Rb2K2LiAgAs2 (P-1)

Rb2K2LiAgAs2 was modelled from RbKCuAs (P21/m) by replacing Cu by Li, then replacing 50% of the Li by Ag in an ordered pattern.

How was it computed?
VASP relaxed the cell in PBEsol, with PBE PAW potentials (Li_sv, K_sv, As, Rb_sv, Ag), a 520 eV cutoff, Gaussian smearing of 0.02 eV. That geometry also served for the hybrid HSE06 (VASP). A copy was also relaxed with the machine-learned potential MACE-MPA-0 and r2SCAN (GPAW).

Computing times, on virtual CPUs of a shared Intel Xeon server
Method | k-points | One run
PBEsol (VASP) | 5×5×4 | not given
r2SCAN (GPAW) | 5×5×4 | 6.5 min on 8 CPUs
HSE06 (VASP) | 3×3×3 | not given
HSEsol (VASP) | 3×3×3 | not given
MACE-MPA-0 | n/a | under 1 s on 1 CPU
One run is the wall time to compute the 8-atom cell from scratch, at fixed geometry with those k-points, plus any analysis of its bands, orbitals and charges, which differs between methods. Semilocal runs correct the energies, forces and stresses of HSE06 (VASP) and HSEsol (VASP) for a coarse k-mesh, and a single run's time leaves them out.

The HSE06 k-mesh is coarse, which can put its gap about 0.05 eV off.

Where are the atoms?
Triclinic, P-1 (No. 2), with a = 5.963 Å, b = 6.348 Å, c = 6.686 Å, α = 103.7°, β = 90.3°, γ = 90.5°
K 2i (0.255, 0.194, 0.519)
Ag 1d (1/2, 0, 0)
Li 1a (0, 0, 0)
As 2i (0.754, 0.238, 0.260)
Rb 2i (0.256, 0.542, 0.189)

What is known of its stability?
At 0 K, PBEsol finds no imaginary vibration at the zone centre. Its PBEsol energy of mixing from RbKLiAs and RbKAgAs in the P21/m structure is −11 meV/atom.

What does the calculation predict?
Property | PBEsol | HSE06 | MACE-MPA-0 | r2SCAN
Band gap (eV) | 0.96 | 1.67 | n/a | 1.37
Formation energy (eV/atom) | −0.407 | n/a | −0.417 | −0.543
Volume per atom (Å³) | 30.73 | n/a | 32.04 | 31.40
Bulk modulus (GPa) | 19 | n/a | 18 | 20
Harmonic-mean electron mass (m_e) | 0.237 | 0.253 | n/a | n/a
Shear modulus (GPa) | 10 | n/a | 9 | 10
Debye temperature from elasticity (K) | 177 | n/a | 167 | 181

In PBEsol the gap is indirect; the valence edge is mainly As p; the conduction edge is mainly As s and Ag d.